Relaxed structures: Fe4PtNi3

Biaxial strain was applied to Fe4PtNi3 in the (001) plane. Positive strain is tensile. Indices refer to the conventional cell of the ordered crystal (C2/m). On the tetragonal axes of the simpler crystal in which Ni and Pt aren't told apart, (001) is of the type {111}. The atoms and the rest of the lattice relaxed, so that the only stress is the imposed one.

Fe4PtNi3 (C2/m), spin-polarized, relaxed in PBE (VASP):
{"group": "C2/m", "cell": {"a": 8.165, "b": 3.625, "c": 7.239, "beta": 116.27}, "sites": [["Fe", "4i", 0.2453, 0, 0.3651], ["Fe", "4i", 0.2464, 0.5, 0.1177], ["Ni", "2a", 0, 0, 0], ["Ni", "4i", 0.0001, 0.5, 0.7586], ["Pt", "2c", 0, 0, 0.5]]}

Fe4PtNi3 (C2/m), +0.5% biaxial strain in the (001) plane, spin-polarized, relaxed in PBE (VASP):
{"group": "C2/m", "cell": {"a": 8.206, "b": 3.643, "c": 7.204, "beta": 116.32}, "sites": [["Fe", "4i", 0.2458, 0, 0.3656], ["Fe", "4i", 0.2463, 0.5, 0.1175], ["Ni", "2a", 0, 0, 0], ["Ni", "4i", 0.0003, 0.5, 0.2416], ["Pt", "2c", 0, 0, 0.5]]}

Fe4PtNi3 (C2/m), +1% biaxial strain in the (001) plane, spin-polarized, relaxed in PBE (VASP):
{"group": "C2/m", "cell": {"a": 8.246, "b": 3.661, "c": 7.167, "beta": 116.35}, "sites": [["Fe", "4i", 0.2462, 0, 0.366], ["Fe", "4i", 0.2463, 0.5, 0.1173], ["Ni", "2a", 0, 0, 0], ["Ni", "4i", 0.0008, 0.5, 0.2418], ["Pt", "2c", 0, 0, 0.5]]}

Fe4PtNi3 (C2/m), +1.5% biaxial strain in the (001) plane, spin-polarized, relaxed in PBE (VASP):
{"group": "C2/m", "cell": {"a": 8.287, "b": 3.679, "c": 7.128, "beta": 116.36}, "sites": [["Fe", "4i", 0.2462, 0.5, 0.1172], ["Fe", "4i", 0.2467, 0, 0.3664], ["Ni", "2a", 0, 0, 0], ["Ni", "4i", 0.0013, 0.5, 0.242], ["Pt", "2c", 0, 0, 0.5]]}

Fe4PtNi3 (C2/m), +1.5% biaxial strain in the (001) plane, other dimensions held, spin-polarized, relaxed in PBE (VASP):
{"group": "C2/m", "cell": {"a": 8.287, "b": 3.679, "c": 7.26, "beta": 116.61}, "sites": [["Fe", "4i", 0.2458, 0, 0.3659], ["Fe", "4i", 0.2462, 0.5, 0.1174], ["Ni", "2a", 0, 0, 0], ["Ni", "4i", 0.0004, 0.5, 0.2421], ["Pt", "2c", 0, 0, 0.5]]}
